Computed properties of Na3BiS4 (I-42m)

Na3BiS4 was built from Ag3AsS4 (I-42m) by replacing As by Bi, then replacing Ag by Na.

Structure relaxed by r2SCAN in our DFT code. Also run on that structure: mBEEF (VASP). Relaxed separately: the hybrid HSE06 (our DFT code) and PBEsol (our DFT code).

Computing times, on virtual CPUs of a shared AMD EPYC server
Method | k-points | One run
r2SCAN (our DFT code) | 9×9×9 | 2.5 min on 1 CPU
PBEsol (our DFT code) | 9×9×9 | 69 s on 1 CPU
mBEEF (VASP) | 9×9×9 | not given
r2SCAN+SOC (our DFT code) | 9×9×9 | 2.4 min on 2 CPUs
HSE06 (our DFT code) | 9×9×9 | 88 s on 16 CPUs
One run is the wall time to compute the 8-atom cell from scratch, at fixed geometry with those k-points, plus any analysis of its bands, orbitals and charges, which differs between methods.

Spin-orbit coupling is left out of the properties listed below, though the crystal holds Bi. The formation energy's elemental references include the S8 molecule. mBEEF is a meta-GGA that was fitted to molecules, solids and adsorption together. mBEEF typically makes a semiconductor's gap 0.5 eV too narrow.

The crystal is tetragonal (I-42m). Its primitive cell in extended XYZ format, in Å:
8
Lattice="-3.1774 3.1774 5.8787 3.1774 -3.1774 5.8787 3.1774 3.1774 -5.8787" pbc="T T T"
S 1.422 -1.422 4.477
S 1.755 1.755 1.401
S -1.422 1.422 4.477
S 1.422 1.422 7.28
Bi 0 0 5.879
Na 0 0 0
Na 3.177 0 2.939
Na 0 3.177 2.939

Na has 4 S at 2.73 to 2.85 Å; Bi has 4 S at 2.45 Å.

At 0 K, r2SCAN finds no imaginary vibration at the zone centre.

Band gap (eV): r2SCAN gives 1.58, HSE06 gives 2.40, PBEsol gives 1.24, mBEEF gives 1.63
Formation energy (eV/atom): r2SCAN gives −0.778, HSE06 gives −0.705, PBEsol gives −0.606
Volume per atom (Å³): r2SCAN gives 29.68, HSE06 gives 29.93, PBEsol gives 29.47
Bulk modulus (GPa): PBEsol gives 22
Harmonic-mean electron mass (m_e): r2SCAN gives 0.690, HSE06 gives 0.631, PBEsol gives 0.554, mBEEF gives 0.816
Shear modulus (GPa): PBEsol gives 5
Debye temperature from elasticity (K): PBEsol gives 139

In r2SCAN the gap is indirect; the valence edge is mainly S p; the conduction edge is mainly S p. The machine-learned potential PET-MAD-S 1.6 has no result, as it relaxes the crystal to another structure.